Computed properties of Ba3ZnNi2O6 (C2)

This crystal was modelled from BaZnO2 (P3121) by replacing 66.7% of the Zn by Ni in an ordered pattern.

How was it computed?
Our DFT code relaxed the cell in HSE06, with our DFT code's soft PAW datasets, plane waves to 420 eV, Gaussian smearing of 0.02 eV, and energies, forces and stresses corrected to twice the k-points along each axis by r2SCAN's change. A copy was also relaxed with r2SCAN (our DFT code).

Computing times, on virtual CPUs of a shared AMD EPYC server
Method | k-points | One run
HSE06 (our DFT code) | 3×3×3 | 1.9 min on 2 CPUs
r2SCAN (our DFT code) | 5×5×4 | 4.2 min on 1 CPU
OFR2 (VASP) | 5×5×4 | not given
PBEsol+DMFT (w2dynamics) | 6×6×6 | not given
One run is the wall time to compute the 12-atom cell from scratch, at fixed geometry with those k-points, plus any analysis of its bands, orbitals and charges, which differs between methods. Semilocal runs correct the energies, forces and stresses of HSE06 (our DFT code) for a coarse k-mesh, and a single run's time leaves them out. DMFT's k-points and times are for primitive cells, which can have fewer atoms, and one run covers its bands and all the iterations of its loop.

The HSE06 k-mesh is coarse, which can put its gap about 0.05 eV off. Bulk Ba3ZnNi2O6 was computed with parallel spins. At its relaxed geometry under PBEsol, the lower of two antiparallel starts ends within 15 meV per magnetic atom, so the true order is left open. That test may not hold for HSE06, which finds much larger moments.

Where are the atoms?
data_Ba3ZnNi2O6
_symmetry_space_group_name_H-M 'C2'
_symmetry_Int_Tables_number 5
_cell_length_a 10.032
_cell_length_b 5.897
_cell_length_c 6.768
_cell_angle_alpha 90
_cell_angle_beta 90.81
_cell_angle_gamma 90
loop_
_atom_site_label
_atom_site_fract_x
_atom_site_fract_y
_atom_site_fract_z
O1 0.4345 0.134 0.2061
O2 0.1505 0.2683 0.1254
O3 0.218 0.087 0.5366
Ni1 0.2922 0.296 0.3344
Zn1 0 0.417 0
Ba1 0.1748 0.8305 0.1662
Ba2 0 0.3514 0.5

What does the calculation predict?
Property | Method and value
Band gap (eV) | HSE06 gives 2.84, r2SCAN gives 1.11
Formation energy (eV/atom) | HSE06 gives −2.027, r2SCAN gives −2.038
Spin moment per atom (μB) | HSE06 gives 0.33, r2SCAN gives 0.33
Volume per atom (Å³) | HSE06 gives 16.68, r2SCAN gives 16.57

PBEsol in our DFT code disagrees on the band gap, giving 0.16 eV. Dynamical mean-field theory (PBEsol+DMFT in w2dynamics; U = 8.9 eV and J = 0.93 eV on Ni d; a static U of 8 eV on O p) describes the paramagnet at 600 K. Such results depend on U and J, and a gap is typically 0.6 eV off. The paramagnet is an insulator, whose states are 50% Ni d just below the gap and 38% just above. It has a gap of about 3.4 eV and unscreened d moments of up to 1.9 μB.

What is known of its stability?
At 0 K, PBEsol in our DFT code finds no imaginary vibration at the zone centre.